Relaxed structures: ScTi5Co6

Films of ScTi5Co6 with (001) faces were cut to different thicknesses. Each has the bulk's composition, and bare surfaces. Indices refer to the conventional cell of the ordered crystal (Immm). On the cubic axes of the simpler crystal in which Sc and Ti aren't told apart, (001) is of the type {110}. The in-plane lattice was held at the bulk's, and all atoms relaxed.

ScTi5Co6 (Immm), spin-polarized, relaxed in PBEsol:
{"group": "Immm", "cell": {"a": 4.19, "b": 5.925, "c": 12.573}, "sites": [["Co", "4h", 0, 0.2378, 0.5], ["Co", "8l", 0, 0.2561, 0.1719], ["Sc", "2a", 0, 0, 0], ["Ti", "2d", 0, 0.5, 0], ["Ti", "4i", 0, 0, 0.3337], ["Ti", "4j", 0, 0.5, 0.3321]]}

The (001) surface of ScTi5Co6 (Immm), 6.3 Å film, spin-polarized, relaxed in r2SCAN (doubtful):
12
Lattice="6.037 0 0 0 4.2598 0 0 0 17.3214" pbc="T T F"
Ti 0 0 6.511
Ti 3.018 0 6.487
Co 1.459 2.13 6.663
Co 4.578 2.13 6.663
Co 1.442 0 8.661
Co 4.595 0 8.661
Ti 0 2.13 8.661
Sc 3.018 2.13 8.661
Co 1.459 2.13 10.658
Co 4.578 2.13 10.658
Ti 0 0 10.811
Ti 3.018 0 10.834

The (001) surface of ScTi5Co6 (Immm), 6.3 Å film, spin-polarized, relaxed in PBEsol:
12
Lattice="5.9248 0 0 0 4.1902 0 0 0 17.3214" pbc="T T F"
Ti 0 0 6.523
Ti 2.962 0 6.519
Co 1.432 2.095 6.73
Co 4.493 2.095 6.73
Co 1.409 0 8.661
Co 4.516 0 8.661
Ti 0 2.095 8.661
Sc 2.962 2.095 8.661
Co 1.432 2.095 10.591
Co 4.493 2.095 10.591
Ti 0 0 10.799
Ti 2.962 0 10.802

The (001) surface of ScTi5Co6 (Immm), 12.6 Å film, spin-polarized, relaxed in r2SCAN (doubtful):
24
Lattice="6.037 0 0 0 4.2598 0 0 0 23.6076" pbc="T T F"
Ti 0 0 6.434
Ti 3.018 0 6.443
Co 1.463 2.13 6.629
Co 4.574 2.13 6.629
Co 1.437 0 8.586
Co 4.6 0 8.586
Ti 0 2.13 8.574
Sc 3.018 2.13 8.618
Ti 0 0 10.723
Ti 3.018 0 10.753
Co 1.476 2.13 10.81
Co 4.561 2.13 10.81
Co 1.543 0 12.797
Co 4.494 0 12.797
Ti 0 2.13 12.855
Ti 3.018 2.13 12.884
Sc 0 0 14.989
Ti 3.018 0 15.034
Co 1.582 2.13 15.022
Co 4.455 2.13 15.022
Co 1.556 0 16.978
Co 4.481 0 16.978
Ti 0 2.13 17.165
Ti 3.018 2.13 17.173

The (001) surface of ScTi5Co6 (Immm), 12.6 Å film, spin-polarized, relaxed in PBEsol:
24
Lattice="5.9248 0 0 0 4.1902 0 0 0 23.6076" pbc="T T F"
Ti 0 0 6.521
Ti 2.962 0 6.552
Co 1.438 2.095 6.772
Co 4.487 2.095 6.772
Co 1.405 0 8.636
Co 4.519 0 8.636
Ti 0 2.095 8.641
Sc 2.962 2.095 8.706
Ti 0 0 10.738
Ti 2.962 0 10.786
Co 1.441 2.095 10.853
Co 4.484 2.095 10.853
Co 1.522 0 12.754
Co 4.403 0 12.754
Ti 0 2.095 12.822
Ti 2.962 2.095 12.87
Sc 0 0 14.901
Ti 2.962 0 14.966
Co 1.557 2.095 14.972
Co 4.368 2.095 14.972
Co 1.524 0 16.836
Co 4.401 0 16.836
Ti 0 2.095 17.056
Ti 2.962 2.095 17.087

The (001) surface of ScTi5Co6 (Immm), 18.9 Å film, spin-polarized, relaxed in r2SCAN (doubtful):
36
Lattice="6.037 0 0 0 4.2598 0 0 0 29.8939" pbc="T T F"
Ti 0 0 6.384
Ti 3.018 0 6.39
Co 1.463 2.13 6.577
Co 4.574 2.13 6.577
Co 1.437 0 8.536
Co 4.6 0 8.536
Ti 0 2.13 8.521
Sc 3.018 2.13 8.564
Ti 0 0 10.673
Ti 3.018 0 10.7
Co 1.475 2.13 10.755
Co 4.562 2.13 10.755
Co 1.543 0 12.763
Co 4.494 0 12.763
Ti 0 2.13 12.805
Ti 3.018 2.13 12.818
Sc 0 0 14.947
Ti 3.018 0 14.947
Co 1.58 2.13 14.947
Co 4.457 2.13 14.947
Co 1.543 0 17.131
Co 4.494 0 17.131
Ti 0 2.13 17.089
Ti 3.018 2.13 17.076
Co 1.475 2.13 19.139
Co 4.562 2.13 19.139
Ti 0 0 19.221
Ti 3.018 0 19.194
Sc 3.018 2.13 21.329
Co 1.437 0 21.357
Co 4.6 0 21.357
Ti 0 2.13 21.373
Co 1.463 2.13 23.317
Co 4.574 2.13 23.317
Ti 0 0 23.51
Ti 3.018 0 23.504

The (001) surface of ScTi5Co6 (Immm), 18.9 Å film, spin-polarized, relaxed in PBEsol:
36
Lattice="5.9248 0 0 0 4.1902 0 0 0 29.8939" pbc="T T F"
Ti 0 0 6.508
Ti 2.962 0 6.545
Co 1.438 2.095 6.76
Co 4.487 2.095 6.76
Co 1.403 0 8.624
Co 4.521 0 8.624
Ti 0 2.095 8.629
Sc 2.962 2.095 8.699
Ti 0 0 10.732
Ti 2.962 0 10.781
Co 1.437 2.095 10.842
Co 4.488 2.095 10.842
Co 1.513 0 12.772
Co 4.411 0 12.772
Ti 0 2.095 12.832
Ti 2.962 2.095 12.858
Sc 0 0 14.947
Ti 2.962 0 14.947
Co 1.553 2.095 14.947
Co 4.372 2.095 14.947
Ti 2.962 2.095 17.036
Co 1.513 0 17.122
Co 4.411 0 17.122
Ti 0 2.095 17.061
Ti 2.962 0 19.113
Co 1.437 2.095 19.052
Co 4.488 2.095 19.052
Ti 0 0 19.162
Sc 2.962 2.095 21.195
Co 1.403 0 21.27
Co 4.521 0 21.27
Ti 0 2.095 21.264
Co 1.438 2.095 23.134
Co 4.487 2.095 23.134
Ti 2.962 0 23.349
Ti 0 0 23.386
